HfZrTi2Ge4 (P2/m)

This crystal was modelled from ZrTiGe2 (Pmm2; itself made from TiSi by substitution) by making a 2 + 2 superlattice of Zr and Hf (100) planes (on the ordered crystal's own axes).

GPAW relaxed the cell in PBEsol, with GPAW's PBE PAW data sets, plane waves to 550 eV, Gaussian smearing of 0.1 eV.

Computing times, on virtual CPUs of a shared server
Method | k-points | One run
PBEsol (GPAW) | 8×6×2 | 3.1 min on 8 CPUs
TPSS (VASP) | 8×6×2 | not given
One run is the wall time to compute the 16-atom cell from scratch, at fixed geometry with those k-points, plus any analysis of its bands, orbitals and charges, which differs between methods.

The density of states is a broadened average over interpolated bands, and can be 20% or more from the value at the Fermi level itself. The k-mesh alone can make changes of about 3% in the density of states, so its trend here is hardly resolved.

The crystal is monoclinic (P2/m). Its primitive cell in POSCAR format:
HfZrTi2Ge4
1.0
3.8012 0 0
0 4.7118 0.0048
0 0.015 15.2099
Ti Ge Hf Zr
4 8 2 2
Direct
0 0.0657 0.2509
0 0.0613 0.749
0 0.0402 0.001
0 0.0358 0.4991
0 0.5519 0.1257
0 0.5496 0.6243
0 0.5508 0.375
0 0.5508 0.875
0.5 0.0508 0.375
0.5 0.0508 0.875
0.5 0.0522 0.1261
0.5 0.0493 0.6239
0.5 0.5659 0.2501
0.5 0.5356 0.4999
0.5 0.5621 0.75
0.5 0.5394 0

Property | PBEsol
Formation energy (eV/atom) | −0.561
Volume per atom (Å³) | 17.03
Density of states within 0.4 eV of E_F (states/eV per atom) | 0.53

It has no band gap in PBEsol. The machine-learned potential SevenNet-0 has no result, as it relaxes the crystal to another structure.